Crystal record: ZrWGe2Si2 (C2)

This crystal was derived from TiMoGe2Si2 (C2; itself made from TiSi2 by substitution) by replacing Mo by W, then replacing Ti by Zr.

Method
VASP relaxed the cell in r2SCAN, with PBE PAW potentials (Si, Ge_d, Zr_sv, W_sv), a 500 eV cutoff, Gaussian smearing of 0.1 eV. A copy was also relaxed with PBEsol (VASP) and the machine-learned potential PET-OMat-S.

Computing times, on virtual CPUs of a shared server
Method | k-points | One run
r2SCAN (VASP) | 11×11×9 | not given
r2SCAN (GPAW) | 11×11×9 | 3.8 min on 8 CPUs
PBEsol (VASP) | 11×11×9 | not given
rSCAN (GPAW) | 11×11×9 | 6.2 min on 6 CPUs
PET-OMat-S | n/a | under 1 s on 1 CPU
One run is the wall time to compute the 6-atom cell from scratch, at fixed geometry with those k-points, plus any analysis of its bands, orbitals and charges, which differs between methods.

The density of states is a broadened average over interpolated bands, and can be 20% or more from the value at the Fermi level itself.

Structure
The crystal is monoclinic (C2). Its primitive cell in POSCAR format:
ZrWGe2Si2
1.0
2.4512 -4.4699 0.0022
2.4512 4.4699 0.0022
-2.4473 0 4.3508
Si Zr Ge W
2 1 2 1
Direct
0.1465 0.8535 0
0.1088 0.8912 0.5
0.5028 0.4972 0
0.8476 0.1524 0
0.4009 0.5991 0.5
0.7435 0.2565 0.5

Properties
Property | Method and value
Formation energy (eV/atom) | r2SCAN gives −0.214, PBEsol gives −0.351, PET-OMat-S gives −0.272
Volume per atom (Å³) | r2SCAN gives 15.90, PBEsol gives 15.50, PET-OMat-S gives 15.88
Bulk modulus (GPa) | PET-OMat-S gives 148
Density of states at E_F (states/eV per atom) | r2SCAN gives 0.20, PBEsol gives 0.35

It has no band gap in r2SCAN, and the states at the Fermi level are mainly W d and Zr d.

Stability
At 0 K, PET-OMat-S finds no imaginary vibration in a supercell of 48 atoms.